Relaxed structures: CsKAgSb

One point defect at a time was put into CsKAgSb: Ag-on-K antisite; Sb vacancy; Sb interstitial. The perfect cell has 32 atoms. Its lattice was held, and the atoms relaxed.

CsKAgSb (P21/m), relaxed in r2SCAN:
{"group": "P2_1/m", "cell": {"a": 6.467, "b": 6.428, "c": 7.647, "beta": 106.84}, "sites": [["Ag", "2a", 0, 0, 0], ["Cs", "2e", 0.4372, 0.25, 0.8274], ["K", "2e", 0.2054, 0.75, 0.4889], ["Sb", "2e", 0.2107, 0.25, 0.2774]]}

CsKAgSb (P21/m), relaxed in r2SCAN+rVV10:
{"group": "P2_1/m", "cell": {"a": 6.391, "b": 6.348, "c": 7.577, "beta": 106.72}, "sites": [["Ag", "2a", 0, 0, 0], ["Cs", "2e", 0.4363, 0.25, 0.8277], ["K", "2e", 0.2052, 0.75, 0.4893], ["Sb", "2e", 0.2134, 0.25, 0.2799]]}

A neutral Ag-on-K antisite in CsKAgSb (P21/m), 32-atom cell, relaxed in r2SCAN:
32
Lattice="-4.3685 6.4276 -7.2497 4.3685 6.4276 7.2497 8.5638 0 -7.4578" pbc="T T T"
Sb 4.955 4.821 -12.513
K 4.49 8.101 -11.302
Sb 1.431 8.135 -9.357
Cs 5.328 4.821 -8.53
Ag 8.579 9.781 -7.405
Ag 8.579 12.716 -7.405
Ag 2.12 6.526 -7.311
Cs 5.349 1.445 -6.18
Cs 5.349 8.196 -6.18
Sb 8.896 4.821 -5.955
Cs -0.984 8.403 -5.93
Sb 2.764 4.821 -5.331
K 8.858 7.968 -4.052
K 6.03 4.821 -3.799
K 2.417 1.574 -3.679
K 2.417 8.068 -3.679
K -0.356 4.821 -3.509
K 6.137 11.248 -3.496
Sb -0.756 8.534 -2.211
Sb 5.799 7.934 -2.107
Cs 9.569 4.821 -1.816
Cs 3.18 4.821 -1.38
Cs 3.267 11.248 -1.026
Ag -0.007 2.828 -0.272
Ag -0.007 6.814 -0.272
Ag 6.488 9.543 -0.061
Ag 6.454 3.3 -0.025
Ag 6.454 6.342 -0.025
Cs 3.385 7.666 1.32
Sb 6.907 4.821 2.175
Ag 4.69 4.821 4.201
Sb 3.612 7.535 5.038

A neutral Ag-on-K antisite in CsKAgSb (P21/m), 32-atom cell, relaxed in PBEsol:
32
Lattice="-4.4048 6.3373 -7.0785 4.4048 6.3373 7.0785 8.4992 0 -7.1999" pbc="T T T"
Sb 4.971 4.753 -12.13
K 4.364 7.977 -10.959
Cs 5.336 4.753 -8.261
Ag 2.079 6.42 -7.111
Cs 5.25 1.428 -5.973
Cs 5.25 8.078 -5.973
Cs -1.048 8.278 -5.793
Sb 8.922 4.753 -5.741
Sb 2.826 4.753 -5.17
K 8.769 7.866 -3.881
K 6.055 4.753 -3.664
K 2.328 1.554 -3.54
K 2.328 7.952 -3.54
K -0.302 4.753 -3.449
K 6.179 11.09 -3.381
Ag 0.279 11.09 -2.881
Sb -0.832 8.434 -2.162
Sb 5.705 1.672 -2.029
Sb 5.705 7.834 -2.029
Cs 9.544 4.753 -1.682
Cs 3.212 4.753 -1.323
Cs 3.279 11.09 -1.011
Ag -0.003 2.77 -0.267
Ag -0.003 6.736 -0.267
Ag 6.42 3.241 0.021
Ag 6.42 6.265 0.021
Ag 6.484 9.423 -0.033
Ag 0.033 9.656 0.048
Ag 0.033 12.525 0.048
Cs 3.357 7.565 1.285
Sb 6.88 4.753 2.192
Sb 3.573 7.41 4.917

A neutral Ag-on-K antisite in CsKAgSb (P21/m), 32-atom cell, relaxed in r2SCAN+rVV10:
32
Lattice="-4.3222 6.3482 -7.1909 4.3222 6.3482 7.1909 8.4585 0 -7.3884" pbc="T T T"
Sb 4.918 4.761 -12.41
K 4.433 8.009 -11.2
Cs 5.263 4.761 -8.465
Ag 8.474 9.657 -7.353
Ag 8.474 12.562 -7.353
Ag 2.094 6.43 -7.251
Cs 5.286 1.445 -6.12
Cs 5.286 8.077 -6.12
Sb 8.828 4.761 -5.855
Cs -0.982 8.246 -5.9
Sb 2.748 4.761 -5.258
K 8.755 7.862 -4.009
K 5.966 4.761 -3.75
K 2.38 1.564 -3.64
K 2.38 7.958 -3.64
K -0.342 4.761 -3.455
K 6.059 11.109 -3.507
Sb -0.778 8.406 -2.207
Sb 5.717 1.672 -2.106
Sb 5.717 7.851 -2.106
Cs 9.423 4.761 -1.749
Cs 3.155 4.761 -1.335
Cs 3.233 11.109 -1.048
Ag 0.006 2.802 -0.259
Ag 0.006 6.721 -0.259
Ag 6.417 9.44 -0.06
Ag 6.379 3.244 -0.021
Ag 6.379 6.278 -0.021
Cs 3.34 7.624 1.291
Sb 6.825 4.761 2.17
Ag 4.598 4.761 4.181
Sb 3.545 7.465 4.984

A neutral Sb vacancy in CsKAgSb (P21/m), 32-atom cell, spin-polarized, relaxed in r2SCAN:
31
Lattice="-4.3685 6.4276 -7.2497 4.3685 6.4276 7.2497 8.5638 0 -7.4578" pbc="T T T"
Ag 4.23 6.469 -14.639
K 4.536 8.014 -11.158
Cs 5.206 4.821 -8.699
Ag 8.431 3.467 -7.421
Ag 8.431 6.174 -7.421
Ag 2.093 6.497 -7.396
Ag 8.598 9.6 -7.39
Cs 5.344 1.623 -6.181
Cs 5.344 8.018 -6.181
Cs -1.046 8.026 -6.062
Sb 2.784 4.821 -5.397
Sb 9.382 11.248 -5.416
K 8.905 8.055 -3.909
K 2.394 1.615 -3.806
K 6.173 4.821 -3.841
K 2.394 8.026 -3.806
K 6.166 11.248 -3.695
K -0.336 4.821 -3.497
Sb 5.715 1.67 -2.19
Sb 5.715 7.971 -2.19
Sb -0.764 1.615 -1.95
Sb -0.764 8.026 -1.95
Cs 3.115 4.821 -1.375
Cs 9.699 4.821 -1.26
Cs 3.238 11.248 -1.291
Ag 6.45 3.259 -0.137
Ag 6.45 6.383 -0.137
Ag 6.461 9.572 -0.147
Cs 3.322 8.044 1.188
Sb 7.227 4.821 1.926
K 4.208 4.821 3.879

A neutral Sb vacancy in CsKAgSb (P21/m), 32-atom cell, spin-polarized, relaxed in PBEsol:
31
Lattice="-4.4048 6.3373 -7.0785 4.4048 6.3373 7.0785 8.4992 0 -7.1999" pbc="T T T"
Ag 4.122 6.365 -14.221
Sb 5.002 4.753 -12.287
K 4.393 7.9 -10.809
Cs 5.203 4.753 -8.42
Ag 8.393 3.406 -7.177
Ag 8.393 6.1 -7.177
Ag 2.044 6.398 -7.169
Ag 8.527 9.478 -7.142
Cs 5.265 1.604 -5.972
Cs 5.265 7.901 -5.972
Cs -1.131 7.915 -5.905
Sb 2.837 4.753 -5.216
Sb 2.898 11.09 -5.155
K 2.315 1.589 -3.672
K 6.184 4.753 -3.696
K 2.315 7.917 -3.672
K 8.798 7.944 -3.731
K 6.193 11.09 -3.572
K -0.295 4.753 -3.438
Sb 5.616 1.639 -2.086
Sb 5.616 7.867 -2.086
Sb -0.842 1.596 -1.908
Sb -0.842 7.91 -1.908
Cs 3.142 4.753 -1.318
Cs 9.685 4.753 -1.184
Cs 3.264 11.09 -1.246
Ag 6.436 3.208 -0.083
Ag 6.436 6.298 -0.083
Ag 6.449 9.445 -0.09
Cs 3.274 7.928 1.174
K 4.264 4.753 3.776

A neutral Sb vacancy in CsKAgSb (P21/m), 32-atom cell, spin-polarized, relaxed in r2SCAN+rVV10:
31
Lattice="-4.3222 6.3482 -7.1909 4.3222 6.3482 7.1909 8.4585 0 -7.3884" pbc="T T T"
Ag 4.172 6.407 -14.498
Sb 4.961 4.761 -12.539
K 4.48 7.935 -11.074
Cs 5.144 4.761 -8.62
Ag 8.339 3.408 -7.288
Ag 8.339 6.115 -7.288
Ag 2.061 6.405 -7.346
Ag 8.494 9.464 -7.307
Cs 5.265 1.597 -6.131
Cs 5.265 7.925 -6.131
Cs -1.021 7.926 -6.012
Sb 2.758 4.761 -5.334
K 6.126 4.761 -3.852
K 8.802 7.935 -3.883
K 2.363 1.597 -3.763
K 2.363 7.925 -3.763
K 6.097 11.109 -3.667
K -0.33 4.761 -3.477
Sb 5.639 1.651 -2.193
Sb 5.639 7.871 -2.193
Sb -0.762 1.615 -1.936
Sb -0.762 7.907 -1.936
Cs 3.064 4.761 -1.357
Cs 3.182 11.109 -1.285
Cs 9.574 4.761 -1.249
Ag 6.383 9.465 -0.155
Ag 6.37 3.222 -0.14
Ag 6.37 6.3 -0.14
Cs 3.301 7.944 1.179
Sb 7.142 4.761 1.931
K 4.136 4.761 3.841

A neutral Sb interstitial in CsKAgSb (P21/m), 32-atom cell, spin-polarized, relaxed in r2SCAN:
33
Lattice="-4.3685 6.4276 -7.2497 4.3685 6.4276 7.2497 8.5638 0 -7.4578" pbc="T T T"
K 4.529 8.02 -11.111
Sb 1.319 7.997 -9.434
Cs 5.309 4.821 -8.704
Ag 8.513 0.082 -7.432
Ag 8.518 3.289 -7.399
Ag 2.082 6.428 -7.387
Ag 8.518 6.352 -7.399
Ag 2.131 9.559 -7.422
Ag 8.513 9.559 -7.432
Cs 5.478 1.772 -6.12
Cs 5.478 7.87 -6.12
Cs -1.205 8.018 -6.138
Sb 3.57 11.248 -5.52
Sb 9.331 11.248 -5.508
Sb 2.854 4.821 -5.38
Sb 9.217 4.821 -5.311
K 2.29 1.46 -4.013
K 2.29 8.181 -4.013
K 8.897 8.049 -3.861
K -0.33 4.821 -3.708
K 6.038 4.821 -3.619
K 6.366 11.248 -3.591
Sb 5.687 8.072 -2.184
Sb -0.743 1.72 -2.006
Sb -0.743 7.922 -2.006
Cs 2.945 4.821 -1.462
Cs 9.457 4.821 -1.488
Cs 3.159 11.248 -1.41
Ag 6.5 6.51 -0.173
Ag 6.45 9.641 -0.137
Cs 3.163 8.051 1.112
Sb 5.12 4.821 1.545
K 3.69 4.821 4.325

A neutral Sb interstitial in CsKAgSb (P21/m), 32-atom cell, spin-polarized, relaxed in PBEsol:
33
Lattice="-4.4048 6.3373 -7.0785 4.4048 6.3373 7.0785 8.4992 0 -7.1999" pbc="T T T"
K 4.38 7.913 -10.728
Cs 5.281 4.753 -8.448
Ag 2.04 6.338 -7.213
Ag 2.101 9.413 -7.24
Ag 8.47 0.164 -7.116
Ag 8.458 3.251 -7.096
Ag 8.458 6.255 -7.096
Ag 8.47 9.342 -7.116
Cs -1.255 7.926 -5.952
Cs 5.355 1.724 -5.942
Cs 5.355 7.782 -5.942
Sb 3.439 11.09 -5.355
Sb 9.327 11.09 -5.301
Sb 2.886 4.753 -5.249
Sb 9.352 4.753 -5.086
K 2.209 1.444 -3.873
K 2.209 8.062 -3.873
K -0.31 4.753 -3.653
K 8.785 7.93 -3.65
K 6.104 4.753 -3.513
K 6.319 11.09 -3.527
Sb 5.543 1.544 -2.113
Sb 5.543 7.961 -2.113
Sb -0.823 1.727 -1.941
Sb -0.823 7.779 -1.941
Cs 2.919 4.753 -1.471
Cs 9.559 4.753 -1.351
Cs 3.222 11.09 -1.304
Ag 6.506 6.43 -0.162
Ag 6.445 9.505 -0.134
Cs 3.15 7.918 1.127
Sb 5.004 4.753 1.421
K 3.918 4.753 4.337

A neutral Sb interstitial in CsKAgSb (P21/m), 32-atom cell, spin-polarized, relaxed in r2SCAN+rVV10:
33
Lattice="-4.3222 6.3482 -7.1909 4.3222 6.3482 7.1909 8.4585 0 -7.3884" pbc="T T T"
K 4.461 7.922 -10.997
Cs 5.237 4.761 -8.631
Ag 2.117 9.44 -7.363
Ag 8.401 0.096 -7.35
Ag 8.424 3.249 -7.32
Ag 8.424 6.273 -7.32
Ag 2.046 6.35 -7.337
Ag 8.401 9.426 -7.35
Cs 5.408 1.755 -6.071
Cs 5.408 7.767 -6.071
Cs -1.192 7.896 -6.089
Sb 3.522 11.109 -5.452
Sb 9.215 11.109 -5.435
Sb 2.829 4.761 -5.333
Sb 9.161 4.761 -5.241
K 2.263 1.445 -3.979
K 2.263 8.078 -3.979
K 8.783 7.948 -3.806
K -0.325 4.761 -3.689
K 5.984 4.761 -3.599
K 6.285 11.109 -3.543
Sb 5.581 1.56 -2.181
Sb 5.581 7.963 -2.181
Sb -0.743 1.709 -2.004
Sb -0.743 7.813 -2.004
Cs 2.906 4.761 -1.463
Cs 9.368 4.761 -1.453
Cs 3.099 11.109 -1.402
Ag 6.44 6.43 -0.172
Ag 6.368 9.52 -0.146
Cs 3.13 7.974 1.102
Sb 5.026 4.761 1.525
K 3.685 4.761 4.318
